Relaxed structures: Li3Sb

In Li3Sb, a fraction x of the Sb atoms was replaced by As. Every composition used one cell of 12 atoms with 3 of these sites, and the atoms and the lattice relaxed.

Li3Sb (Immm), relaxed in PBEsol+D3(BJ) (GPAW):
{"group": "Immm", "cell": {"a": 4.489, "b": 4.491, "c": 6.332}, "sites": [["Li", "2c", 0, 0, 0.5], ["Li", "4j", 0, 0.5, 0.2499], ["Sb", "2a", 0, 0, 0]]}

Li9Sb2As (Immm), relaxed in PBEsol (our DFT code):
{"group": "Immm", "cell": {"a": 4.507, "b": 6.339, "c": 13.525}, "sites": [["As", "2a", 0, 0, 0], ["Li", "2d", 0, 0.5, 0], ["Li", "4h", 0, 0.2731, 0.5], ["Li", "4j", 0, 0.5, 0.3185], ["Li", "8l", 0, 0.2368, 0.1573], ["Sb", "4i", 0, 0, 0.3342]]}

Li9Sb2As (Immm), relaxed in PBEsol+D3(BJ) (GPAW):
{"group": "Immm", "cell": {"a": 4.41, "b": 6.207, "c": 13.224}, "sites": [["As", "2a", 0, 0, 0], ["Li", "2d", 0, 0.5, 0], ["Li", "4h", 0, 0.2711, 0.5], ["Li", "4j", 0, 0.5, 0.3223], ["Li", "8l", 0, 0.2385, 0.1585], ["Sb", "4i", 0, 0, 0.3344]]}

Li9SbAs2 (Immm), relaxed in PBEsol (our DFT code):
{"group": "Immm", "cell": {"a": 4.409, "b": 6.208, "c": 13.21}, "sites": [["As", "4j", 0, 0.5, 0.167], ["Li", "2c", 0, 0, 0.5], ["Li", "4g", 0, 0.2695, 0], ["Li", "4i", 0, 0, 0.1578], ["Li", "8l", 0, 0.2408, 0.3263], ["Sb", "2b", 0, 0.5, 0.5]]}

Li9SbAs2 (Immm), relaxed in PBEsol+D3(BJ) (GPAW):
{"group": "Immm", "cell": {"a": 4.318, "b": 6.085, "c": 12.937}, "sites": [["As", "4j", 0, 0.5, 0.1674], ["Li", "2c", 0, 0, 0.5], ["Li", "4g", 0, 0.2683, 0], ["Li", "4i", 0, 0, 0.1599], ["Li", "8l", 0, 0.2412, 0.3269], ["Sb", "2b", 0, 0.5, 0.5]]}

Li3As (Immm), relaxed in r2SCAN (our DFT code):
{"group": "Immm", "cell": {"a": 4.321, "b": 4.322, "c": 6.102}, "sites": [["As", "2a", 0, 0, 0], ["Li", "2c", 0, 0, 0.5], ["Li", "4j", 0, 0.5, 0.25]]}

Li3As (Immm), relaxed in PBEsol (our DFT code):
{"group": "Immm", "cell": {"a": 4.299, "b": 4.3, "c": 6.067}, "sites": [["As", "2a", 0, 0, 0], ["Li", "2c", 0, 0, 0.5], ["Li", "4j", 0, 0.5, 0.2499]]}

Li3As (Immm), relaxed in PBEsol+D3(BJ) (GPAW):
{"group": "Immm", "cell": {"a": 4.216, "b": 4.218, "c": 5.951}, "sites": [["As", "2a", 0, 0, 0], ["Li", "2c", 0, 0, 0.5], ["Li", "4j", 0, 0.5, 0.2499]]}

Li3As (Immm), relaxed in TM (VASP):
{"group": "Immm", "cell": {"a": 4.272, "b": 4.272, "c": 6.03}, "sites": [["As", "2a", 0, 0, 0], ["Li", "2c", 0, 0, 0.5], ["Li", "4j", 0, 0.5, 0.2511]]}
